Relaxed structures: Si

In pure Si, a fraction x of the Si atoms was replaced by C. Every composition used one cell of 8 atoms, and the atoms and the lattice relaxed.

Si3C5 (P-43m), relaxed in PBEsol (VASP):
{"group": "P-43m", "cell": {"a": 4.181}, "sites": [["C", "1a", 0, 0, 0], ["C", "4e", 0.2283, 0.2283, 0.7717], ["Si", "3c", 0, 0.5, 0.5]]}

Si3C5 (P-43m), relaxed in LDA (Quantum ESPRESSO):
{"group": "P-43m", "cell": {"a": 4.151}, "sites": [["C", "1a", 0, 0, 0], ["C", "4e", 0.2283, 0.2283, 0.7717], ["Si", "3c", 0, 0.5, 0.5]]}

SiC7 (P-43m), relaxed in PBEsol (VASP):
{"group": "P-43m", "cell": {"a": 3.792}, "sites": [["C", "3c", 0, 0.5, 0.5], ["C", "4e", 0.2677, 0.2677, 0.2677], ["Si", "1a", 0, 0, 0]]}
